Relaxed structures: AgInO2

In AgInO2, one Ag atom in 7 was replaced by Ca, Sb or Bi. All runs used one cell of 28 atoms, in which the atoms and the lattice relaxed.

AgInO2 (R-3m), relaxed in HSE12:
{"group": "R-3m", "cell": {"a": 3.286, "c": 18.855}, "sites": [["Ag", "3a", 0, 0, 0], ["In", "3b", 0, 0, 0.5], ["O", "6c", 0, 0, 0.1103]]}

Ca substituting for Ag in AgInO2 (R-3m), 1 in 7, relaxed in r2SCAN:
{"group": "R-3", "cell": {"a": 8.716, "c": 19.162}, "sites": [["Ag", "18f", 0.0425, 0.8114, 0.6662], ["Ca", "3a", 0, 0, 0], ["In", "3b", 0, 0, 0.5], ["In", "18f", 0.0478, 0.8095, 0.1693], ["O", "6c", 0, 0, 0.1132], ["O", "18f", 0.0489, 0.8073, 0.7753], ["O", "18f", 0.0496, 0.8106, 0.557]]}

Ca substituting for Ag in AgInO2 (R-3m), 1 in 7, relaxed in PBEsol:
{"group": "R-3", "cell": {"a": 8.714, "c": 19.034}, "sites": [["Ag", "18f", 0.0429, 0.2316, 0.6661], ["Ca", "3a", 0, 0, 0], ["In", "3b", 0, 0, 0.5], ["In", "18f", 0.0479, 0.2383, 0.1696], ["O", "6c", 0, 0, 0.1135], ["O", "18f", 0.0491, 0.2423, 0.7746], ["O", "18f", 0.0497, 0.2391, 0.5575]]}

Ca substituting for Ag in AgInO2 (R-3m), 1 in 7, relaxed in r2SCAN+D3(BJ)-ATM:
{"group": "R-3", "cell": {"a": 8.688, "c": 19.141}, "sites": [["Ag", "18f", 0.0425, 0.231, 0.6662], ["Ca", "3a", 0, 0, 0], ["In", "3b", 0, 0, 0.5], ["In", "18f", 0.0478, 0.2384, 0.1693], ["O", "6c", 0, 0, 0.1131], ["O", "18f", 0.0489, 0.2417, 0.7752], ["O", "18f", 0.0497, 0.2391, 0.5571]]}

Sb substituting for Ag in AgInO2 (R-3m), 1 in 7, spin-polarized, relaxed in r2SCAN:
{"group": "R-3", "cell": {"a": 8.682, "c": 19.204}, "sites": [["Ag", "18f", 0.0545, 0.2464, 0.6663], ["In", "3b", 0, 0, 0.5], ["In", "18f", 0.0477, 0.2396, 0.1697], ["O", "6c", 0, 0, 0.1141], ["O", "18f", 0.0481, 0.2408, 0.7762], ["O", "18f", 0.0507, 0.239, 0.5565], ["Sb", "3a", 0, 0, 0]]}

Sb substituting for Ag in AgInO2 (R-3m), 1 in 7, spin-polarized, relaxed in PBEsol (doubtful):
{"group": "R-3", "cell": {"a": 8.672, "c": 19.1}, "sites": [["Ag", "18f", 0.0624, 0.8038, 0.6661], ["In", "3b", 0, 0, 0.5], ["In", "18f", 0.0477, 0.8082, 0.1707], ["O", "6c", 0, 0, 0.115], ["O", "18f", 0.0489, 0.8063, 0.7753], ["O", "18f", 0.0522, 0.8124, 0.557], ["Sb", "3a", 0, 0, 0]]}

Sb substituting for Ag in AgInO2 (R-3m), 1 in 7, spin-polarized, relaxed in r2SCAN+D3(BJ)-ATM:
{"group": "R-3", "cell": {"a": 8.653, "c": 19.182}, "sites": [["Ag", "18f", 0.0543, 0.2459, 0.6663], ["In", "3b", 0, 0, 0.5], ["In", "18f", 0.0477, 0.2396, 0.1697], ["O", "6c", 0, 0, 0.114], ["O", "18f", 0.0481, 0.2408, 0.7761], ["O", "18f", 0.0508, 0.239, 0.5566], ["Sb", "3a", 0, 0, 0]]}

Sb substituting for Ag in AgInO2 (R-3m), 1 in 7, spin-polarized, relaxed in HSE12:
{"group": "R-3", "cell": {"a": 8.686, "c": 19.1}, "sites": [["Ag", "18f", 0.0552, 0.8076, 0.6664], ["In", "3b", 0, 0, 0.5], ["In", "18f", 0.0477, 0.808, 0.1695], ["O", "6c", 0, 0, 0.1138], ["O", "18f", 0.0481, 0.8078, 0.7767], ["O", "18f", 0.0503, 0.8114, 0.5561], ["Sb", "3a", 0, 0, 0]]}

Bi substituting for Ag in AgInO2 (R-3m), 1 in 7, spin-polarized, relaxed in r2SCAN:
{"group": "R-3", "cell": {"a": 8.689, "c": 19.296}, "sites": [["Ag", "18f", 0.0513, 0.8097, 0.666], ["Bi", "3a", 0, 0, 0], ["In", "3b", 0, 0, 0.5], ["In", "18f", 0.0478, 0.808, 0.171], ["O", "6c", 0, 0, 0.1185], ["O", "18f", 0.0486, 0.8054, 0.7754], ["O", "18f", 0.0511, 0.8122, 0.5565]]}

Bi substituting for Ag in AgInO2 (R-3m), 1 in 7, spin-polarized, relaxed in PBEsol:
{"group": "R-3", "cell": {"a": 8.679, "c": 19.186}, "sites": [["Ag", "18f", 0.058, 0.8067, 0.6659], ["Bi", "3a", 0, 0, 0], ["In", "3b", 0, 0, 0.5], ["In", "18f", 0.0477, 0.8079, 0.1718], ["O", "6c", 0, 0, 0.1191], ["O", "18f", 0.0491, 0.8047, 0.7746], ["O", "18f", 0.0525, 0.8129, 0.5571]]}

Bi substituting for Ag in AgInO2 (R-3m), 1 in 7, spin-polarized, relaxed in r2SCAN+D3(BJ)-ATM:
{"group": "R-3", "cell": {"a": 8.661, "c": 19.273}, "sites": [["Ag", "18f", 0.0511, 0.2411, 0.666], ["Bi", "3a", 0, 0, 0], ["In", "3b", 0, 0, 0.5], ["In", "18f", 0.0477, 0.2398, 0.171], ["O", "6c", 0, 0, 0.1184], ["O", "18f", 0.0486, 0.2432, 0.7752], ["O", "18f", 0.0513, 0.2389, 0.5566]]}

Bi substituting for Ag in AgInO2 (R-3m), 1 in 7, spin-polarized, relaxed in HSE12:
{"group": "R-3", "cell": {"a": 8.69, "c": 19.186}, "sites": [["Ag", "18f", 0.0523, 0.2442, 0.666], ["Bi", "3a", 0, 0, 0], ["In", "3b", 0, 0, 0.5], ["In", "18f", 0.0478, 0.2397, 0.1705], ["O", "6c", 0, 0, 0.1184], ["O", "18f", 0.0484, 0.2426, 0.776], ["O", "18f", 0.0501, 0.2386, 0.5559]]}
